Relaxed structures: Cs2SrSn2S4

In Cs2SrSn2S4, one Sn atom in 6 was replaced by Al, In or Tl. All runs used one cell of 27 atoms, in which the atoms and the lattice relaxed.

Cs2SrSn2S4 (C2/m), relaxed in r2SCAN:
{"group": "C2/m", "cell": {"a": 18.072, "b": 4.144, "c": 8.838, "beta": 117.67}, "sites": [["Cs", "4i", 0.1183, 0, 0.5424], ["S", "4i", 0.0455, 0.5, 0.8074], ["S", "4i", 0.1819, 0, 0.2297], ["Sn", "4i", 0.1911, 0.5, 0.0478], ["Sr", "2a", 0, 0, 0]]}

Al substituting for Sn in Cs2SrSn2S4 (C2/m), 1 in 6, relaxed in r2SCAN:
27
Lattice="-3.9821 0 7.8891 8.8576 -6.1338 -0.0501 8.8576 6.1338 -0.0501" pbc="T T T"
Sr 17.664 0 -0.097
Sr 8.896 -2.046 -0.026
Sr 8.896 2.046 -0.026
Sn 3.327 -1.787 0.265
Sn 3.327 1.787 0.265
Sn 12.087 0 0.353
S 7.131 0 1.417
S 7.233 -4.081 1.467
S 7.233 4.081 1.467
S 11.256 -2.064 1.725
S 11.256 2.064 1.725
S 2.253 0 1.84
Cs 13.79 0 3.542
Cs 4.87 -2.047 3.592
Cs 4.87 2.047 3.592
Cs 8.794 -2.042 4.179
Cs 8.794 2.042 4.179
Cs -0.094 0 4.325
S 11.357 0 6.002
S 2.491 -1.825 6.109
S 2.491 1.825 6.109
S 6.477 -4.124 6.314
S 6.487 0 6.334
S 6.477 4.124 6.314
Sn 10.468 -2.08 7.439
Al 1.928 0 7.422
Sn 10.468 2.08 7.439

Al substituting for Sn in Cs2SrSn2S4 (C2/m), 1 in 6, relaxed in PBEsol:
27
Lattice="-3.9187 0 7.7504 8.7254 -6.058 -0.0447 8.7254 6.058 -0.0447" pbc="T T T"
Sr 17.4 0 -0.084
Sr 8.759 -2.019 -0.023
Sr 8.759 2.019 -0.023
Sn 3.28 -1.777 0.27
Sn 11.921 0 0.332
Sn 3.28 1.777 0.27
S 7.031 0 1.434
S 7.138 -4.028 1.485
S 7.138 4.028 1.485
S 11.102 -2.067 1.709
S 11.102 2.067 1.709
S 2.218 0 1.849
Cs 4.817 -2.019 3.527
Cs 13.593 0 3.475
Cs 4.817 2.019 3.527
Cs 8.665 -2.02 4.114
Cs 8.665 2.02 4.114
Cs -0.104 0 4.269
S 11.186 0 5.879
S 2.455 -1.811 5.977
S 2.455 1.811 5.977
S 6.373 -4.069 6.175
S 6.381 0 6.184
S 6.373 4.069 6.175
Sn 10.311 -2.068 7.317
Al 1.862 0 7.312
Sn 10.311 2.068 7.317

In substituting for Sn in Cs2SrSn2S4 (C2/m), 1 in 6, relaxed in r2SCAN:
27
Lattice="-4.0275 0 7.8724 8.9742 -6.149 -0.0418 8.9742 6.149 -0.0418" pbc="T T T"
Sr 8.981 -2.046 -0.024
Sr 8.981 2.046 -0.024
Sn 3.258 -1.93 0.33
Sn 12.236 0 0.325
Sn 3.258 1.93 0.33
S 7.343 -4.096 1.467
S 7.343 4.096 1.467
S 7.416 0 1.553
S 11.385 -2.134 1.72
S 11.385 2.134 1.72
S 2.264 0 1.815
Cs 13.969 0 3.532
Cs 5.017 -2.039 3.57
Cs 5.017 2.039 3.57
Cs 8.928 -2.053 4.186
Cs 8.928 2.053 4.186
Cs -0.067 0 4.308
S 2.601 -2.04 6.032
S 11.509 0 6.002
S 2.601 2.04 6.032
S 6.553 -4.121 6.304
S 6.559 0 6.325
S 6.553 4.121 6.304
Sn 10.65 -2.106 7.416
Sn 10.65 2.106 7.416
In 1.741 0 7.527
Sr 13.863 0 7.778

In substituting for Sn in Cs2SrSn2S4 (C2/m), 1 in 6, relaxed in PBEsol:
27
Lattice="-3.9629 0 7.7375 8.8335 -6.08 -0.0395 8.8335 6.08 -0.0395" pbc="T T T"
Sr 8.842 -2.024 -0.024
Sr 8.842 2.024 -0.024
Sn 3.218 -1.905 0.322
Sn 12.055 0 0.311
Sn 3.218 1.905 0.322
S 7.238 -4.049 1.483
S 7.238 4.049 1.483
S 7.311 0 1.558
S 11.214 -2.104 1.713
S 11.214 2.104 1.713
S 2.229 0 1.82
Cs 4.951 -2.014 3.502
Cs 13.754 0 3.469
Cs 4.951 2.014 3.502
Cs 8.783 -2.03 4.122
Cs 8.783 2.03 4.122
Cs -0.082 0 4.245
S 2.557 -2.015 5.901
S 11.319 0 5.883
S 2.557 2.015 5.901
S 6.44 -4.074 6.164
S 6.444 0 6.175
S 6.44 4.074 6.164
Sn 10.469 -2.083 7.303
Sn 10.469 2.083 7.303
In 1.717 0 7.396
Sr 13.646 0 7.651

Tl substituting for Sn in Cs2SrSn2S4 (C2/m), 1 in 6, relaxed in r2SCAN:
27
Lattice="-4.0047 0 7.855 8.9872 -6.236 -0.0083 8.9872 6.236 -0.0083" pbc="T T T"
Sr 8.879 -2.061 -0.004
Sr 0.069 0 0.028
Sr 8.879 2.061 -0.004
Sn 12.177 0 0.316
Sn 3.237 -2.215 0.358
Sn 3.237 2.215 0.358
S 7.371 -4.197 1.519
S 7.371 4.197 1.519
S 7.522 0 1.649
S 2.491 0 1.735
S 11.303 -1.993 1.761
S 11.303 1.993 1.761
Cs 5.064 -2.08 3.563
Cs 14.034 0 3.577
Cs 5.064 2.08 3.563
Cs 8.922 -2.048 4.239
Cs 8.922 2.048 4.239
Cs 0.092 0 4.317
S 2.613 -2.428 5.969
S 2.613 2.428 5.969
S 11.655 0 6.073
S 6.538 0 6.314
S 6.577 -4.124 6.351
S 6.577 4.124 6.351
Sn 10.75 -2 7.46
Sn 10.75 2 7.46
Tl 1.603 0 7.604

Tl substituting for Sn in Cs2SrSn2S4 (C2/m), 1 in 6, relaxed in PBEsol:
27
Lattice="-3.9468 0 7.7242 8.8469 -6.1489 -0.0135 8.8469 6.1489 -0.0135" pbc="T T T"
Sr 8.752 -2.033 -0.009
Sr 0.059 0 0.021
Sr 8.752 2.033 -0.009
Sn 3.204 -2.164 0.338
Sn 12.001 0 0.316
Sn 3.204 2.164 0.338
S 7.263 -4.135 1.521
S 7.263 4.135 1.521
S 7.413 0 1.64
S 2.446 0 1.729
S 11.135 -1.977 1.761
S 11.135 1.977 1.761
Cs 4.982 -2.051 3.495
Cs 13.829 0 3.504
Cs 4.982 2.051 3.495
Cs 8.77 -2.021 4.169
Cs 0.072 0 4.246
Cs 8.77 2.021 4.169
S 2.557 -2.345 5.854
S 11.463 0 5.923
S 2.557 2.345 5.854
S 6.457 -4.073 6.195
S 6.433 0 6.174
S 6.457 4.073 6.195
Sn 10.559 -1.979 7.333
Sn 10.559 1.979 7.333
Tl 1.583 0 7.47
